Relaxed structures: RuIr6Ga

One point defect at a time was put into RuIr6Ga: Ru vacancy; B interstitial. The perfect cell has 32 atoms. Its lattice was held, and the atoms relaxed.

RuIr6Ga (P4/mmm), relaxed in r2SCAN:
{"group": "P4/mmm", "cell": {"a": 3.832, "c": 7.688}, "sites": [["Ga", "1b", 0, 0, 0.5], ["Ir", "1c", 0.5, 0.5, 0], ["Ir", "1d", 0.5, 0.5, 0.5], ["Ir", "4i", 0, 0.5, 0.2444], ["Ru", "1a", 0, 0, 0]]}

RuIr6Ga (P4/mmm), relaxed in r2SCAN+D3(BJ)+SOC:
{"group": "P4/mmm", "cell": {"a": 3.82, "c": 7.658}, "sites": [["Ga", "1b", 0, 0, 0.5], ["Ir", "1c", 0.5, 0.5, 0], ["Ir", "1d", 0.5, 0.5, 0.5], ["Ir", "4i", 0, 0.5, 0.2449], ["Ru", "1a", 0, 0, 0]]}

A neutral Ru vacancy in RuIr6Ga (P4/mmm), 32-atom cell, relaxed in r2SCAN:
{"group": "I4/mmm", "cell": {"a": 7.664, "c": 15.377}, "sites": [["Ga", "4d", 0, 0.5, 0.25], ["Ga", "4e", 0, 0, 0.2469], ["Ir", "8f", 0.25, 0.25, 0.25], ["Ir", "8h", 0.2467, 0.2467, 0], ["Ir", "16n", 0, 0.2492, 0.3769], ["Ir", "16n", 0, 0.2496, 0.1213], ["Ru", "2b", 0, 0, 0.5], ["Ru", "4c", 0, 0.5, 0]]}

A neutral Ru vacancy in RuIr6Ga (P4/mmm), 32-atom cell, relaxed in PBEsol:
{"group": "I4/mmm", "cell": {"a": 7.634, "c": 15.329}, "sites": [["Ga", "4d", 0, 0.5, 0.25], ["Ga", "4e", 0, 0, 0.2472], ["Ir", "8f", 0.25, 0.25, 0.25], ["Ir", "8h", 0.2468, 0.2468, 0], ["Ir", "16n", 0, 0.2493, 0.1212], ["Ir", "16n", 0, 0.2493, 0.3772], ["Ru", "2b", 0, 0, 0.5], ["Ru", "4c", 0, 0.5, 0]]}

A neutral Ru vacancy in RuIr6Ga (P4/mmm), 32-atom cell, relaxed in r2SCAN+D3(BJ)+SOC:
{"group": "I4/mmm", "cell": {"a": 7.64, "c": 15.316}, "sites": [["Ga", "4d", 0, 0.5, 0.25], ["Ga", "4e", 0, 0, 0.2472], ["Ir", "8f", 0.25, 0.25, 0.25], ["Ir", "8h", 0.2467, 0.2467, 0], ["Ir", "16n", 0, 0.2491, 0.1213], ["Ir", "16n", 0, 0.2493, 0.3768], ["Ru", "2b", 0, 0, 0.5], ["Ru", "4c", 0, 0.5, 0]]}

A neutral B interstitial in RuIr6Ga (P4/mmm), 32-atom cell, relaxed in r2SCAN:
{"group": "I4mm", "cell": {"a": 7.664, "c": 15.377}, "sites": [["B", "2a", 0, 0, 0.3728], ["Ga", "8c", 0.247, 0.247, 0.001], ["Ir", "2a", 0, 0, 0.2414], ["Ir", "2a", 0, 0, 0.5057], ["Ir", "2a", 0, 0, 0.7502], ["Ir", "2a", 0, 0, 0.9991], ["Ir", "4b", 0, 0.5, 0.0013], ["Ir", "4b", 0, 0.5, 0.2493], ["Ir", "8d", 0, 0.2477, 0.8713], ["Ir", "8d", 0, 0.2503, 0.6283], ["Ir", "8d", 0, 0.2517, 0.1273], ["Ir", "8d", 0, 0.2637, 0.3746], ["Ru", "8c", 0.2477, 0.2477, 0.7486]]}

A neutral B interstitial in RuIr6Ga (P4/mmm), 32-atom cell, relaxed in PBEsol:
{"group": "I4mm", "cell": {"a": 7.634, "c": 15.329}, "sites": [["B", "2a", 0, 0, 0.3732], ["Ga", "8c", 0.2473, 0.2473, 0.0009], ["Ir", "2a", 0, 0, 0.2415], ["Ir", "2a", 0, 0, 0.5061], ["Ir", "2a", 0, 0, 0.75], ["Ir", "2a", 0, 0, 0.999], ["Ir", "4b", 0, 0.5, 0.0014], ["Ir", "4b", 0, 0.5, 0.2491], ["Ir", "8d", 0, 0.2476, 0.8711], ["Ir", "8d", 0, 0.2504, 0.6285], ["Ir", "8d", 0, 0.2517, 0.1275], ["Ir", "8d", 0, 0.2642, 0.3744], ["Ru", "8c", 0.248, 0.248, 0.7488]]}

A neutral B interstitial in RuIr6Ga (P4/mmm), 32-atom cell, relaxed in r2SCAN+D3(BJ)+SOC:
{"group": "I4mm", "cell": {"a": 7.64, "c": 15.316}, "sites": [["B", "2a", 0, 0, 0.3727], ["Ga", "8c", 0.2472, 0.2472, 0.0009], ["Ir", "2a", 0, 0, 0.2413], ["Ir", "2a", 0, 0, 0.5057], ["Ir", "2a", 0, 0, 0.7501], ["Ir", "2a", 0, 0, 0.9991], ["Ir", "4b", 0, 0.5, 0.0014], ["Ir", "4b", 0, 0.5, 0.2493], ["Ir", "8d", 0, 0.2477, 0.8717], ["Ir", "8d", 0, 0.2504, 0.6281], ["Ir", "8d", 0, 0.2517, 0.127], ["Ir", "8d", 0, 0.2637, 0.3748], ["Ru", "8c", 0.2479, 0.2479, 0.7488]]}
